Relaxed structures: SrC2

Superlattices of SrC2 and BaC2 were built with (001) interfaces. Each has n planes of Sr and then n of Ba, and n was varied. Each stands free: its atoms and lattice relaxed, so the two kinds of layer share one in-plane lattice. The two pure crystals are given unstrained, in the same structure.

SrC2 (C2/m), relaxed in LDA (Quantum ESPRESSO):
{"group": "C2/m", "cell": {"a": 7.384, "b": 3.983, "c": 7.695, "beta": 107.47}, "sites": [["C", "4i", 0.0423, 0.5, 0.9406], ["C", "4i", 0.0771, 0, 0.5626], ["Sr", "4i", 0.202, 0, 0.2479]]}

SrC2 (C2/m), relaxed in rMS-RPBEl (VASP):
{"group": "C2/m", "cell": {"a": 7.73, "b": 4.169, "c": 7.936, "beta": 107.64}, "sites": [["C", "4i", 0.042, 0.5, 0.943], ["C", "4i", 0.0752, 0, 0.5603], ["Sr", "4i", 0.2084, 0, 0.2477]]}

BaSrC4 (Cm), 1 + 1 superlattice, relaxed in PBEsol (VASP):
{"group": "Cm", "cell": {"a": 7.735, "b": 4.186, "c": 8.014, "beta": 107.74}, "sites": [["Ba", "2a", 0.2958, 0.5, 0.7506], ["C", "2a", 0.0398, 0.5, 0.9539], ["C", "2a", 0.0722, 0, 0.5461], ["C", "2a", 0.4206, 0.5, 0.4284], ["C", "2a", 0.4629, 0, 0.0722], ["Sr", "2a", 0.2087, 0, 0.2489]]}

BaSrC4 (Cm), 1 + 1 superlattice, relaxed in r2SCAN (VASP):
{"group": "Cm", "cell": {"a": 7.891, "b": 4.242, "c": 8.042, "beta": 108.0}, "sites": [["Ba", "2a", 0.2939, 0.5, 0.7515], ["C", "2a", 0.0432, 0.5, 0.9584], ["C", "2a", 0.0711, 0, 0.5441], ["C", "2a", 0.4213, 0.5, 0.4294], ["C", "2a", 0.4601, 0, 0.0687], ["Sr", "2a", 0.2104, 0, 0.2478]]}

BaSrC4 (Cm), 1 + 1 superlattice, relaxed in LDA (Quantum ESPRESSO):
{"group": "Cm", "cell": {"a": 7.644, "b": 4.129, "c": 7.926, "beta": 107.71}, "sites": [["Ba", "2a", 0.2975, 0.5, 0.7508], ["C", "2a", 0.0413, 0.5, 0.9558], ["C", "2a", 0.0719, 0, 0.5444], ["C", "2a", 0.4193, 0.5, 0.4264], ["C", "2a", 0.463, 0, 0.0739], ["Sr", "2a", 0.207, 0, 0.2487]]}

BaSrC4 (Cm), 1 + 1 superlattice, relaxed in rMS-RPBEl (VASP):
{"group": "Cm", "cell": {"a": 7.988, "b": 4.311, "c": 8.144, "beta": 107.99}, "sites": [["Ba", "2a", 0.2915, 0.5, 0.7512], ["C", "2a", 0.0407, 0.5, 0.9558], ["C", "2a", 0.0715, 0, 0.5451], ["C", "2a", 0.4222, 0.5, 0.4314], ["C", "2a", 0.4608, 0, 0.068], ["Sr", "2a", 0.2134, 0, 0.2486]]}

BaSrC4 (C2/m), 2 + 2 superlattice, relaxed in HSE06 (VASP):
{"group": "C2/m", "cell": {"a": 7.86, "b": 4.243, "c": 15.595, "beta": 100.56}, "sites": [["Ba", "4i", 0.163, 0, 0.366], ["C", "4i", 0.0342, 0.5, 0.4668], ["C", "4i", 0.0511, 0, 0.9737], ["C", "4i", 0.1723, 0.5, 0.208], ["C", "4i", 0.1903, 0, 0.7367], ["Sr", "4i", 0.1658, 0.5, 0.8818]]}

BaSrC4 (C2/m), 2 + 2 superlattice, relaxed in PBEsol (VASP):
{"group": "C2/m", "cell": {"a": 7.706, "b": 4.186, "c": 15.585, "beta": 100.18}, "sites": [["Ba", "4i", 0.1649, 0, 0.366], ["C", "4i", 0.0317, 0.5, 0.4653], ["C", "4i", 0.0514, 0, 0.9727], ["C", "4i", 0.1722, 0.5, 0.206], ["C", "4i", 0.1922, 0, 0.7352], ["Sr", "4i", 0.1698, 0.5, 0.8823]]}

BaSrC4 (C2/m), 2 + 2 superlattice, relaxed in r2SCAN (VASP):
{"group": "C2/m", "cell": {"a": 7.871, "b": 4.242, "c": 15.613, "beta": 100.54}, "sites": [["Ba", "4i", 0.1643, 0, 0.3657], ["C", "4i", 0.0346, 0.5, 0.4668], ["C", "4i", 0.0514, 0, 0.9737], ["C", "4i", 0.1724, 0.5, 0.2075], ["C", "4i", 0.1897, 0, 0.7373], ["Sr", "4i", 0.1667, 0.5, 0.882]]}

BaSrC4 (C2/m), 2 + 2 superlattice, relaxed in rMS-RPBEl (VASP):
{"group": "C2/m", "cell": {"a": 7.962, "b": 4.311, "c": 15.822, "beta": 100.54}, "sites": [["Ba", "4i", 0.1615, 0, 0.3664], ["C", "4i", 0.0342, 0.5, 0.4669], ["C", "4i", 0.0512, 0, 0.9739], ["C", "4i", 0.173, 0.5, 0.2085], ["C", "4i", 0.1914, 0, 0.7355], ["Sr", "4i", 0.1647, 0.5, 0.8817]]}

BaC2 (C2/m), relaxed in LDA (Quantum ESPRESSO):
{"group": "C2/m", "cell": {"a": 7.823, "b": 4.294, "c": 8.2, "beta": 107.69}, "sites": [["Ba", "4i", 0.2082, 0, 0.2502], ["C", "4i", 0.0292, 0.5, 0.9366], ["C", "4i", 0.0731, 0, 0.5591]]}

BaC2 (C2/m), relaxed in rMS-RPBEl (VASP):
{"group": "C2/m", "cell": {"a": 8.165, "b": 4.458, "c": 8.407, "beta": 108.11}, "sites": [["Ba", "4i", 0.2131, 0, 0.2501], ["C", "4i", 0.0324, 0.5, 0.9406], ["C", "4i", 0.0726, 0, 0.5562]]}
